Relaxed structures: SiWO5

Biaxial strain was applied to SiWO5 in the (001) plane. Positive strain is tensile. Indices refer to the conventional cell of the ordered crystal (Pm). The atoms and the rest of the lattice relaxed, so that the only stress is the imposed one.

SiWO5 (Pm), +0.5% biaxial strain in the (001) plane, relaxed in PBEsol (VASP):
{"group": "Pm", "cell": {"a": 5.029, "b": 3.275, "c": 6.269, "beta": 112.33}, "sites": [["O", "1a", 0.4072, 0, 0.085], ["O", "1a", 0.8245, 0, 0.5014], ["O", "1a", 0.8294, 0, 0.9334], ["O", "1b", 0.2267, 0.5, 0.7419], ["O", "1b", 0.8626, 0.5, 0.226], ["Si", "1a", 0.7639, 0, 0.2101], ["W", "1a", 0.0857, 0, 0.8022]]}

SiWO5 (Pm), +1% biaxial strain in the (001) plane, relaxed in PBEsol (VASP):
{"group": "Pm", "cell": {"a": 5.054, "b": 3.291, "c": 6.256, "beta": 112.28}, "sites": [["O", "1a", 0.4081, 0, 0.0844], ["O", "1a", 0.8268, 0, 0.5016], ["O", "1a", 0.8326, 0, 0.935], ["O", "1b", 0.2247, 0.5, 0.7424], ["O", "1b", 0.8577, 0.5, 0.2244], ["Si", "1a", 0.7631, 0, 0.2094], ["W", "1a", 0.0869, 0, 0.8027]]}

SiWO5 (Pm), +1.5% biaxial strain in the (001) plane, relaxed in PBEsol (VASP):
{"group": "Pm", "cell": {"a": 5.079, "b": 3.308, "c": 6.242, "beta": 112.21}, "sites": [["O", "1a", 0.409, 0, 0.0839], ["O", "1a", 0.8293, 0, 0.5018], ["O", "1a", 0.8359, 0, 0.9367], ["O", "1b", 0.2229, 0.5, 0.7428], ["O", "1b", 0.8525, 0.5, 0.2227], ["Si", "1a", 0.7622, 0, 0.2086], ["W", "1a", 0.0882, 0, 0.8033]]}

SiWO5 (Pm), +1.5% biaxial strain in the (001) plane, other dimensions held, relaxed in PBEsol (VASP):
{"group": "Pm", "cell": {"a": 5.079, "b": 3.308, "c": 6.296, "beta": 112.69}, "sites": [["O", "1a", 0.4096, 0, 0.0828], ["O", "1a", 0.8285, 0, 0.5008], ["O", "1a", 0.835, 0, 0.9359], ["O", "1b", 0.2209, 0.5, 0.7445], ["O", "1b", 0.8561, 0.5, 0.2235], ["Si", "1a", 0.7639, 0, 0.2094], ["W", "1a", 0.0859, 0, 0.8031]]}
